Relaxed structures: InGaAlP3

A uniaxial stress strained InGaAlP3 along [0001]. Positive strain is tensile. Indices refer to the conventional cell of the ordered crystal (P3m1). The atoms and the rest of the lattice relaxed, so that the only stress is the imposed one.

InGaAlP3 (P3m1), relaxed in LDA (GPAW):
{"group": "P3m1", "cell": {"a": 3.93, "c": 9.659}, "sites": [["Al", "1b", "1/3", "2/3", 0.6732], ["Ga", "1a", 0, 0, 0.9936], ["In", "1c", "2/3", "1/3", 0.3316], ["P", "1a", 0, 0, 0.7488], ["P", "1b", "1/3", "2/3", 0.4311], ["P", "1c", "2/3", "1/3", 0.0717]]}

InGaAlP3 (P3m1), relaxed in r2SCAN+D3(BJ) (GPAW):
{"group": "P3m1", "cell": {"a": 3.951, "c": 9.724}, "sites": [["Al", "1b", "1/3", "2/3", 0.6734], ["Ga", "1a", 0, 0, 0.9929], ["In", "1c", "2/3", "1/3", 0.3315], ["P", "1a", 0, 0, 0.749], ["P", "1b", "1/3", "2/3", 0.4322], ["P", "1c", "2/3", "1/3", 0.071]]}

InGaAlP3 (P3m1), +0.8% uniaxial strain along [0001], relaxed in PBEsol (VASP):
{"group": "P3m1", "cell": {"a": 3.945, "c": 9.801}, "sites": [["Al", "1b", "1/3", "2/3", 0.6732], ["Ga", "1a", 0, 0, 0.9928], ["In", "1c", "2/3", "1/3", 0.3305], ["P", "1a", 0, 0, 0.7506], ["P", "1b", "1/3", "2/3", 0.4323], ["P", "1c", "2/3", "1/3", 0.0707]]}

InGaAlP3 (P3m1), +0.8% uniaxial strain along [0001], relaxed in LDA (GPAW):
{"group": "P3m1", "cell": {"a": 3.923, "c": 9.736}, "sites": [["Al", "1b", "1/3", "2/3", 0.6727], ["Ga", "1a", 0, 0, 0.9931], ["In", "1c", "2/3", "1/3", 0.3311], ["P", "1a", 0, 0, 0.7494], ["P", "1b", "1/3", "2/3", 0.4316], ["P", "1c", "2/3", "1/3", 0.0722]]}

InGaAlP3 (P3m1), +0.8% uniaxial strain along [0001], relaxed in r2SCAN+D3(BJ) (GPAW):
{"group": "P3m1", "cell": {"a": 3.944, "c": 9.802}, "sites": [["Al", "1b", "1/3", "2/3", 0.673], ["Ga", "1a", 0, 0, 0.9925], ["In", "1c", "2/3", "1/3", 0.331], ["P", "1a", 0, 0, 0.7495], ["P", "1b", "1/3", "2/3", 0.4326], ["P", "1c", "2/3", "1/3", 0.0714]]}

InGaAlP3 (P3m1), +1.6% uniaxial strain along [0001], relaxed in PBEsol (VASP):
{"group": "P3m1", "cell": {"a": 3.938, "c": 9.879}, "sites": [["Al", "1b", "1/3", "2/3", 0.6728], ["Ga", "1a", 0, 0, 0.9924], ["In", "1c", "2/3", "1/3", 0.33], ["P", "1a", 0, 0, 0.7511], ["P", "1b", "1/3", "2/3", 0.4327], ["P", "1c", "2/3", "1/3", 0.0711]]}

InGaAlP3 (P3m1), +1.6% uniaxial strain along [0001], relaxed in LDA (GPAW):
{"group": "P3m1", "cell": {"a": 3.916, "c": 9.813}, "sites": [["Al", "1b", "1/3", "2/3", 0.6722], ["Ga", "1a", 0, 0, 0.9927], ["In", "1c", "2/3", "1/3", 0.3306], ["P", "1a", 0, 0, 0.75], ["P", "1b", "1/3", "2/3", 0.432], ["P", "1c", "2/3", "1/3", 0.0726]]}

InGaAlP3 (P3m1), +1.6% uniaxial strain along [0001], relaxed in r2SCAN+D3(BJ) (GPAW):
{"group": "P3m1", "cell": {"a": 3.938, "c": 9.879}, "sites": [["Al", "1b", "1/3", "2/3", 0.6725], ["Ga", "1a", 0, 0, 0.992], ["In", "1c", "2/3", "1/3", 0.3305], ["P", "1a", 0, 0, 0.7501], ["P", "1b", "1/3", "2/3", 0.4331], ["P", "1c", "2/3", "1/3", 0.0718]]}

InGaAlP3 (P3m1), +2.4% uniaxial strain along [0001], relaxed in PBEsol (VASP):
{"group": "P3m1", "cell": {"a": 3.932, "c": 9.957}, "sites": [["Al", "1b", "1/3", "2/3", 0.6723], ["Ga", "1a", 0, 0, 0.992], ["In", "1c", "2/3", "1/3", 0.3296], ["P", "1a", 0, 0, 0.7515], ["P", "1b", "1/3", "2/3", 0.4331], ["P", "1c", "2/3", "1/3", 0.0714]]}

InGaAlP3 (P3m1), +2.4% uniaxial strain along [0001], relaxed in LDA (GPAW):
{"group": "P3m1", "cell": {"a": 3.91, "c": 9.891}, "sites": [["Al", "1b", "1/3", "2/3", 0.6718], ["Ga", "1a", 0, 0, 0.9923], ["In", "1c", "2/3", "1/3", 0.3301], ["P", "1a", 0, 0, 0.7505], ["P", "1b", "1/3", "2/3", 0.4323], ["P", "1c", "2/3", "1/3", 0.073]]}

InGaAlP3 (P3m1), +2.4% uniaxial strain along [0001], relaxed in r2SCAN+D3(BJ) (GPAW):
{"group": "P3m1", "cell": {"a": 3.932, "c": 9.957}, "sites": [["Al", "1b", "1/3", "2/3", 0.6721], ["Ga", "1a", 0, 0, 0.9917], ["In", "1c", "2/3", "1/3", 0.3301], ["P", "1a", 0, 0, 0.7505], ["P", "1b", "1/3", "2/3", 0.4335], ["P", "1c", "2/3", "1/3", 0.0721]]}

InGaAlP3 (P3m1), +2.4% uniaxial strain along [0001], other dimensions held, relaxed in PBEsol (VASP):
{"group": "P3m1", "cell": {"a": 3.952, "c": 9.957}, "sites": [["Al", "1b", "1/3", "2/3", 0.6724], ["Ga", "1a", 0, 0, 0.9921], ["In", "1c", "2/3", "1/3", 0.3301], ["P", "1a", 0, 0, 0.7512], ["P", "1b", "1/3", "2/3", 0.4327], ["P", "1c", "2/3", "1/3", 0.0713]]}

InGaAlP3 (P3m1), +2.4% uniaxial strain along [0001], other dimensions held, relaxed in LDA (GPAW):
{"group": "P3m1", "cell": {"a": 3.93, "c": 9.891}, "sites": [["Al", "1b", "1/3", "2/3", 0.6719], ["Ga", "1a", 0, 0, 0.9925], ["In", "1c", "2/3", "1/3", 0.3306], ["P", "1a", 0, 0, 0.7502], ["P", "1b", "1/3", "2/3", 0.432], ["P", "1c", "2/3", "1/3", 0.0728]]}

InGaAlP3 (P3m1), +2.4% uniaxial strain along [0001], other dimensions held, relaxed in r2SCAN+D3(BJ) (GPAW):
{"group": "P3m1", "cell": {"a": 3.951, "c": 9.957}, "sites": [["Al", "1b", "1/3", "2/3", 0.6723], ["Ga", "1a", 0, 0, 0.9918], ["In", "1c", "2/3", "1/3", 0.3306], ["P", "1a", 0, 0, 0.7502], ["P", "1b", "1/3", "2/3", 0.4331], ["P", "1c", "2/3", "1/3", 0.072]]}
